Nb2Ir3Co3 (P-4m2)

This crystal was modelled from Nb2Ru3Co3 (P-4m2; itself made from NbRu3 by substitution) by replacing Ru by Ir.

Method
PBEsol: plane-wave DFT (VASP), gave the structure
MACE-MPA-0: machine-learned potential, relaxed for itself

Computing times, on virtual CPUs of a shared server
Method | k-points | One run
PBEsol (VASP) | 10×10×5 | 2.5 min on 1 CPU
MACE-MPA-0 | n/a | under 1 s on 1 CPU
One run is the wall time to compute the 8-atom cell from scratch, at fixed geometry with those k-points, plus any analysis of its bands, orbitals and charges, which differs between methods.

The density of states is a broadened average over interpolated bands, and can be 20% or more from the value at the Fermi level itself. The properties listed below are for a state with no moment on Co.

Structure
data_Nb2Ir3Co3
_symmetry_space_group_name_H-M 'P-4m2'
_symmetry_Int_Tables_number 115
_cell_length_a 3.746
_cell_length_b 3.746
_cell_length_c 7.525
_cell_angle_alpha 90
_cell_angle_beta 90
_cell_angle_gamma 90
loop_
_atom_site_label
_atom_site_fract_x
_atom_site_fract_y
_atom_site_fract_z
Co1 0.5 0 0.2538
Co2 0.5 0.5 0.5
Nb1 0 0 0
Nb2 0 0 0.5
Ir1 0.5 0.5 0
Ir2 0 0.5 0.2576

Properties
Property | Method and value
Formation energy (eV/atom) | PBEsol gives −0.420, MACE-MPA-0 gives −0.356
Volume per atom (Å³) | PBEsol gives 13.20, MACE-MPA-0 gives 13.82
Bulk modulus (GPa) | MACE-MPA-0 gives 287
Density of states at E_F (states/eV per atom) | PBEsol gives 0.65

It has no band gap in PBEsol, and the states at the Fermi level are mainly Co d and Ir d.

Stability
At 0 K, MACE-MPA-0 finds no imaginary vibration in a supercell of 32 atoms.